Computed properties of BaSrNiPtPb6 (Amm2)

BaSrNiPtPb6 was built from BaPtSn3 (I4mm) by replacing 50% of the Ba by Sr in an ordered pattern, then replacing Sn by Pb, then replacing 50% of the Pt by Ni in an ordered pattern.

Our DFT code relaxed the cell in r2SCAN, with our DFT code's soft PAW datasets, plane waves to 500 eV, Gaussian smearing of 0.1 eV. A copy was also relaxed with PBEsol (our DFT code) and the machine-learned potential PET-OMat-S.

Computing times, on virtual CPUs of a shared AMD EPYC server
Method | k-points | One run
r2SCAN (our DFT code) | 5×5×5 | 2.1 min on 1 CPU
PBEsol (our DFT code) | 5×5×5 | 87 s on 1 CPU
SCAN (VASP) | 5×5×5 | not given
rMGGAC (VASP) | 5×5×5 | not given
HSE06 (our DFT code) | 5×5×5 | 1.7 min on 8 CPUs
PET-OMat-S | n/a | under 1 s on 1 CPU
One run is the wall time to compute the 10-atom cell from scratch, at fixed geometry with those k-points, plus any analysis of its bands, orbitals and charges, which differs between methods.

The properties listed below are for a state with no moment on Ni. The density of states is a broadened average over interpolated bands, and can be 20% or more from the value at the Fermi level itself.

The crystal is orthorhombic (Amm2). Its primitive cell in extended XYZ format, in Å:
10
Lattice="-2.524 -2.524 -5.642 2.524 2.524 -5.642 5.0394 -5.0394 0" pbc="T T T"
Pb 2.52 -2.52 -10.35
Pb 0 0 -4.863
Pb -0.034 -2.464 -8.429
Pb 5.073 -2.576 -8.429
Pb 2.464 0.034 -8.429
Pb 2.576 -5.073 -8.429
Sr 0 0 -11.258
Ba 2.52 -2.52 -5.591
Ni 0 0 -7.428
Pt 2.52 -2.52 -1.749

Property | r2SCAN | PBEsol | PET-OMat-S
Formation energy (eV/atom) | −0.434 | −0.353 | −0.331
Volume per atom (Å³) | 28.71 | 27.94 | 29.58
Bulk modulus (GPa) | 54 | 56 | 47
Density of states within 0.4 eV of E_F (states/eV per atom) | 0.41 | 0.43 | n/a
Shear modulus (GPa) | 14 | 13 | 13
Debye temperature from elasticity (K) | 131 | 127 | 126

It has no band gap in r2SCAN. It has none in HSE06 either. OFR2 in the program VASP has no result, as it failed a test of convergence.

At 0 K, PBEsol finds no imaginary vibration at the zone centre.